Relaxed structures: MgPb2SnSe4

In MgPb2SnSe4, a fraction x of the Pb atoms was replaced by Ge. Every composition used one cell of 16 atoms with 4 of these sites, and the atoms and the lattice relaxed.

MgPb2SnSe4 (Cmmm), relaxed in r2SCAN (VASP):
{"group": "Cmmm", "cell": {"a": 8.507, "b": 11.984, "c": 4.239}, "sites": [["Mg", "2a", 0, 0, 0], ["Pb", "4f", 0.25, 0.25, 0.5], ["Se", "4h", 0.2318, 0, 0.5], ["Se", "4i", 0, 0.2381, 0], ["Sn", "2b", 0, 0.5, 0]]}

MgPb2SnSe4 (Cmmm), relaxed in PBEsol (GPAW):
{"group": "Cmmm", "cell": {"a": 8.403, "b": 11.855, "c": 4.196}, "sites": [["Mg", "2a", 0, 0, 0], ["Pb", "4f", 0.25, 0.25, 0.5], ["Se", "4h", 0.2329, 0, 0.5], ["Se", "4i", 0, 0.2396, 0], ["Sn", "2b", 0, 0.5, 0]]}

Mg2Pb3GeSn2Se8 (C2/m), relaxed in PBEsol (GPAW):
{"group": "C2/m", "cell": {"a": 14.303, "b": 8.286, "c": 8.298, "beta": 125.03}, "sites": [["Ge", "2b", 0, 0.5, 0], ["Mg", "4e", 0.25, 0.25, 0], ["Pb", "2a", 0, 0, 0], ["Pb", "2c", 0, 0, 0.5], ["Pb", "2d", 0, 0.5, 0.5], ["Se", "4i", 0.2409, 0.5, 0.2241], ["Se", "4i", 0.25, 0.5, 0.7684], ["Se", "8j", 0.0097, 0.2593, 0.7689], ["Sn", "4f", 0.25, 0.25, 0.5]]}

MgPbGeSnSe4 (Imma), unstable to distortion according to a learned potential, relaxed in PBEsol (GPAW):
{"group": "Imma", "cell": {"a": 8.197, "b": 11.6, "c": 8.219}, "sites": [["Ge", "4b", 0, 0, 0.5], ["Mg", "4d", 0.25, 0.25, 0.75], ["Pb", "4a", 0, 0, 0], ["Se", "4e", 0, 0.25, 0.5164], ["Se", "4e", 0, 0.25, 0.9807], ["Se", "8g", 0.25, 0.0093, 0.75], ["Sn", "4c", 0.25, 0.25, 0.25]]}

Mg2PbGe3Sn2Se8 (C2/m), unstable to distortion according to a learned potential, relaxed in PBEsol (GPAW):
{"group": "C2/m", "cell": {"a": 13.954, "b": 8.078, "c": 8.099, "beta": 125.0}, "sites": [["Ge", "2a", 0, 0, 0], ["Ge", "2b", 0, 0.5, 0], ["Ge", "2c", 0, 0, 0.5], ["Mg", "4e", 0.25, 0.25, 0], ["Pb", "2d", 0, 0.5, 0.5], ["Se", "4i", 0.2405, 0, 0.2221], ["Se", "4i", 0.2499, 0.5, 0.2325], ["Se", "8j", 0.0089, 0.2408, 0.7683], ["Sn", "4f", 0.25, 0.25, 0.5]]}

MgGe2SnSe4 (Cmmm), relaxed in r2SCAN (VASP):
{"group": "Cmmm", "cell": {"a": 8.087, "b": 11.406, "c": 4.025}, "sites": [["Ge", "4f", 0.25, 0.25, 0.5], ["Mg", "2a", 0, 0, 0], ["Se", "4h", 0.231, 0, 0.5], ["Se", "4i", 0, 0.2406, 0], ["Sn", "2b", 0, 0.5, 0]]}

MgGe2SnSe4 (Cmmm), relaxed in PBEsol (GPAW):
{"group": "Cmmm", "cell": {"a": 8.006, "b": 11.295, "c": 3.988}, "sites": [["Ge", "4f", 0.25, 0.25, 0.5], ["Mg", "2a", 0, 0, 0], ["Se", "4h", 0.2321, 0, 0.5], ["Se", "4i", 0, 0.2413, 0], ["Sn", "2b", 0, 0.5, 0]]}
